Hexagonal BaPdGa from first principles

The starting structure is a calculated one from the Alexandria database (agm002275668).

Structure relaxed by r2SCAN in our DFT code. Relaxed separately: PBEsol (GPAW), the machine-learned potential PET-OMat-S and the hybrid HSE06 (our DFT code).

Computing times, on virtual CPUs of a shared AMD EPYC server
Method | k-points | One run
r2SCAN (our DFT code) | 11×11×4 | 54 s on 1 CPU
r2SCAN (VASP) | 11×11×4 | not given
PBEsol (GPAW) | 11×11×4 | not given
HSE06 (our DFT code) | 10×10×4 | 36 s on 8 CPUs
PET-OMat-S | n/a | under 1 s on 1 CPU
One run is the wall time to compute the 6-atom cell from scratch, at fixed geometry with those k-points, plus any analysis of its bands, orbitals and charges, which differs between methods.

HSE06 tends to make a metal's bands too wide and its moments too large, so a GGA is often nearer to measurement. The density of states is a broadened average over interpolated bands, and can be 20% or more from the value at the Fermi level itself.

The crystal is hexagonal, P63/mmc (No. 194), with a = 4.399 Å, c = 9.774 Å. Its sites are Ga 2d (2/3, 1/3, 1/4); Pd 2c (1/3, 2/3, 1/4); Ba 2a (0, 0, 0).

Property | Method and value
Formation energy (eV/atom) | r2SCAN gives −0.632, PBEsol gives −0.569, PET-OMat-S gives −0.598, HSE06 gives −0.664
Bulk modulus (GPa) | PBEsol gives 52, PET-OMat-S gives 42
Density of states within 0.4 eV of E_F (states/eV per atom) | r2SCAN gives 0.78, PBEsol gives 0.76, HSE06 gives 0.67
Shear modulus (GPa) | PET-OMat-S gives 9

At 0 K, PBEsol finds no imaginary vibration at the zone centre.